Relaxed structures: IrMn

In IrMn, every Ir atom was replaced by Al, Ni or Pd. Each began in the structure of IrMn, and the atoms and the lattice relaxed within its symmetry.

IrMn (P4/mmm), spin-polarized, not the ground state, relaxed in PBE (VASP):
{"group": "P4/mmm", "cell": {"a": 2.659, "c": 3.659}, "sites": [["Ir", "1a", 0, 0, 0], ["Mn", "1d", 0.5, 0.5, 0.5]]}

NiMn (P4/mmm), held on the lattice of IrMn, spin-polarized, relaxed in PBE (VASP):
{"group": "P4/mmm", "cell": {"a": 2.659, "c": 3.659}, "sites": [["Mn", "1d", 0.5, 0.5, 0.5], ["Ni", "1a", 0, 0, 0]]}
